Relaxed structures: HfZrSe3Te

Biaxial strain was applied to HfZrSe3Te in the (0001) plane. Positive strain is tensile. Indices refer to the conventional cell of the ordered crystal (P3m1). The atoms and the rest of the lattice relaxed, so that the only stress is the imposed one.

HfZrSe3Te (P3m1), relaxed in optPBE-vdW (VASP):
{"group": "P3m1", "cell": {"a": 3.847, "c": 13.022}, "sites": [["Hf", "1a", 0, 0, 0.0146], ["Se", "1b", "1/3", "2/3", 0.1299], ["Se", "1b", "1/3", "2/3", 0.6164], ["Se", "1c", "2/3", "1/3", 0.3738], ["Te", "1c", "2/3", "1/3", 0.8703], ["Zr", "1a", 0, 0, 0.4951]]}

HfZrSe3Te (P3m1), relaxed in rev-vdW-DF2 (CP2K):
{"group": "P3m1", "cell": {"a": 3.81, "c": 12.692}, "sites": [["Hf", "1a", 0, 0, 0.0152], ["Se", "1b", "1/3", "2/3", 0.1336], ["Se", "1b", "1/3", "2/3", 0.6194], ["Se", "1c", "2/3", "1/3", 0.37], ["Te", "1c", "2/3", "1/3", 0.8671], ["Zr", "1a", 0, 0, 0.4946]]}

HfZrSe3Te (P3m1), -1% biaxial strain in the (0001) plane, relaxed in r2SCAN+rVV10 (our DFT code):
{"group": "P3m1", "cell": {"a": 3.783, "c": 12.762}, "sites": [["Hf", "1a", 0, 0, 0.0146], ["Se", "1b", "1/3", "2/3", 0.132], ["Se", "1b", "1/3", "2/3", 0.6184], ["Se", "1c", "2/3", "1/3", 0.3717], ["Te", "1c", "2/3", "1/3", 0.8684], ["Zr", "1a", 0, 0, 0.495]]}

HfZrSe3Te (P3m1), -1% biaxial strain in the (0001) plane, relaxed in rVV10 (our DFT code):
{"group": "P3m1", "cell": {"a": 3.817, "c": 12.771}, "sites": [["Hf", "1a", 0, 0, 0.015], ["Se", "1b", "1/3", "2/3", 0.1347], ["Se", "1b", "1/3", "2/3", 0.6206], ["Se", "1c", "2/3", "1/3", 0.3694], ["Te", "1c", "2/3", "1/3", 0.8655], ["Zr", "1a", 0, 0, 0.4949]]}

HfZrSe3Te (P3m1), -1% biaxial strain in the (0001) plane, relaxed in optPBE-vdW (VASP):
{"group": "P3m1", "cell": {"a": 3.809, "c": 13.083}, "sites": [["Hf", "1a", 0, 0, 0.0146], ["Se", "1b", "1/3", "2/3", 0.1308], ["Se", "1b", "1/3", "2/3", 0.6171], ["Se", "1c", "2/3", "1/3", 0.3729], ["Te", "1c", "2/3", "1/3", 0.8696], ["Zr", "1a", 0, 0, 0.495]]}

HfZrSe3Te (P3m1), +1% biaxial strain in the (0001) plane, relaxed in r2SCAN+rVV10 (our DFT code):
{"group": "P3m1", "cell": {"a": 3.859, "c": 12.639}, "sites": [["Hf", "1a", 0, 0, 0.0145], ["Se", "1b", "1/3", "2/3", 0.1303], ["Se", "1b", "1/3", "2/3", 0.617], ["Se", "1c", "2/3", "1/3", 0.3735], ["Te", "1c", "2/3", "1/3", 0.8695], ["Zr", "1a", 0, 0, 0.4952]]}

HfZrSe3Te (P3m1), +1% biaxial strain in the (0001) plane, relaxed in rVV10 (our DFT code):
{"group": "P3m1", "cell": {"a": 3.894, "c": 12.627}, "sites": [["Hf", "1a", 0, 0, 0.0148], ["Se", "1b", "1/3", "2/3", 0.133], ["Se", "1b", "1/3", "2/3", 0.6194], ["Se", "1c", "2/3", "1/3", 0.371], ["Te", "1c", "2/3", "1/3", 0.8666], ["Zr", "1a", 0, 0, 0.4951]]}

HfZrSe3Te (P3m1), +1% biaxial strain in the (0001) plane, relaxed in optPBE-vdW (VASP):
{"group": "P3m1", "cell": {"a": 3.886, "c": 12.955}, "sites": [["Hf", "1a", 0, 0, 0.0146], ["Se", "1b", "1/3", "2/3", 0.1291], ["Se", "1b", "1/3", "2/3", 0.6157], ["Se", "1c", "2/3", "1/3", 0.3746], ["Te", "1c", "2/3", "1/3", 0.8709], ["Zr", "1a", 0, 0, 0.4951]]}

HfZrSe3Te (P3m1), +2% biaxial strain in the (0001) plane, relaxed in r2SCAN+rVV10 (our DFT code):
{"group": "P3m1", "cell": {"a": 3.897, "c": 12.57}, "sites": [["Hf", "1a", 0, 0, 0.0147], ["Se", "1b", "1/3", "2/3", 0.1297], ["Se", "1b", "1/3", "2/3", 0.6161], ["Se", "1c", "2/3", "1/3", 0.3742], ["Te", "1c", "2/3", "1/3", 0.8701], ["Zr", "1a", 0, 0, 0.4952]]}

HfZrSe3Te (P3m1), +2% biaxial strain in the (0001) plane, relaxed in rVV10 (our DFT code):
{"group": "P3m1", "cell": {"a": 3.932, "c": 12.555}, "sites": [["Hf", "1a", 0, 0, 0.015], ["Se", "1b", "1/3", "2/3", 0.1323], ["Se", "1b", "1/3", "2/3", 0.6187], ["Se", "1c", "2/3", "1/3", 0.3717], ["Te", "1c", "2/3", "1/3", 0.8672], ["Zr", "1a", 0, 0, 0.4951]]}

HfZrSe3Te (P3m1), +2% biaxial strain in the (0001) plane, relaxed in optPBE-vdW (VASP):
{"group": "P3m1", "cell": {"a": 3.924, "c": 12.889}, "sites": [["Hf", "1a", 0, 0, 0.0147], ["Se", "1b", "1/3", "2/3", 0.1283], ["Se", "1b", "1/3", "2/3", 0.615], ["Se", "1c", "2/3", "1/3", 0.3754], ["Te", "1c", "2/3", "1/3", 0.8715], ["Zr", "1a", 0, 0, 0.4952]]}

HfZrSe3Te (P3m1), +2% biaxial strain in the (0001) plane, relaxed in rev-vdW-DF2 (CP2K):
{"group": "P3m1", "cell": {"a": 3.886, "c": 12.557}, "sites": [["Hf", "1a", 0, 0, 0.0152], ["Se", "1b", "1/3", "2/3", 0.1322], ["Se", "1b", "1/3", "2/3", 0.6182], ["Se", "1c", "2/3", "1/3", 0.3716], ["Te", "1c", "2/3", "1/3", 0.8681], ["Zr", "1a", 0, 0, 0.4948]]}

HfZrSe3Te (P3m1), +2% biaxial strain in the (0001) plane, other dimensions held, relaxed in r2SCAN+rVV10 (our DFT code):
{"group": "P3m1", "cell": {"a": 3.897, "c": 12.701}, "sites": [["Hf", "1a", 0, 0, 0.0146], ["Se", "1b", "1/3", "2/3", 0.1286], ["Se", "1b", "1/3", "2/3", 0.615], ["Se", "1c", "2/3", "1/3", 0.3753], ["Te", "1c", "2/3", "1/3", 0.8714], ["Zr", "1a", 0, 0, 0.4951]]}

HfZrSe3Te (P3m1), +2% biaxial strain in the (0001) plane, other dimensions held, relaxed in rVV10 (our DFT code):
{"group": "P3m1", "cell": {"a": 3.932, "c": 12.699}, "sites": [["Hf", "1a", 0, 0, 0.0149], ["Se", "1b", "1/3", "2/3", 0.1311], ["Se", "1b", "1/3", "2/3", 0.6175], ["Se", "1c", "2/3", "1/3", 0.3728], ["Te", "1c", "2/3", "1/3", 0.8685], ["Zr", "1a", 0, 0, 0.4951]]}

HfZrSe3Te (P3m1), +2% biaxial strain in the (0001) plane, other dimensions held, relaxed in optPBE-vdW (VASP):
{"group": "P3m1", "cell": {"a": 3.924, "c": 13.022}, "sites": [["Hf", "1a", 0, 0, 0.0147], ["Se", "1b", "1/3", "2/3", 0.1272], ["Se", "1b", "1/3", "2/3", 0.6138], ["Se", "1c", "2/3", "1/3", 0.3764], ["Te", "1c", "2/3", "1/3", 0.8727], ["Zr", "1a", 0, 0, 0.4951]]}
